Computed properties of Cu7Al3 (C2/m)

The starting structure is a calculated one from the Alexandria database (agm002195702).

Method
PBEsol: plane-wave DFT (our DFT code), gave the structure
HSE06: hybrid DFT (our DFT code), at the PBEsol geometry
PET-OMat-S: machine-learned potential, relaxed for itself

Computing times, on virtual CPUs of a shared AMD EPYC server
Method | k-points | One run
PBEsol (our DFT code) | 10×10×7 | 96 s on 1 CPU
r2SCAN (VASP) | 10×10×7 | not given
OFR2 (VASP) | 10×10×7 | not given
rMS-RPBEl (VASP) | 10×10×7 | not given
HSE06 (our DFT code) | 10×10×7 | 62 s on 16 CPUs
PET-OMat-S | n/a | under 1 s on 1 CPU
One run is the wall time to compute the 10-atom cell from scratch, at fixed geometry with those k-points, plus any analysis of its bands, orbitals and charges, which differs between methods.

HSE06 tends to make a metal's bands too wide and its moments too large, so a GGA is often nearer to measurement. The density of states is a broadened average over interpolated bands, and can be 20% or more from the value at the Fermi level itself.

Structure
The crystal is monoclinic, C2/m (No. 12), with a = 13.216 Å, b = 3.722 Å, c = 5.117 Å, β = 105.0°. Its sites are Al 2c (0, 0, 1/2), 4i (0.1960, 0, 0.114); Cu 2a (0, 0, 0), 4i (0.2005, 0, 0.609), 4i (0.3988, 0, 0.194), 4i (0.5981, 0, 0.305).

Properties
Formation energy (eV/atom): PBEsol gives −0.202, PET-OMat-S gives −0.193
Volume per atom (Å³): PBEsol gives 12.16, PET-OMat-S gives 12.57
Bulk modulus (GPa): PBEsol gives 148, PET-OMat-S gives 128
Density of states at E_F (states/eV per atom): PBEsol gives 0.27, HSE06 gives 0.21
Shear modulus (GPa): PBEsol gives 48, PET-OMat-S gives 37
Debye temperature from elasticity (K): PBEsol gives 377, PET-OMat-S gives 332
Highest phonon at Γ (cm⁻¹): PBEsol gives 326, PET-OMat-S gives 309

It has no band gap in PBEsol. It has none in HSE06 either.

Stability
At 0 K, PBEsol finds no imaginary vibration at the zone centre.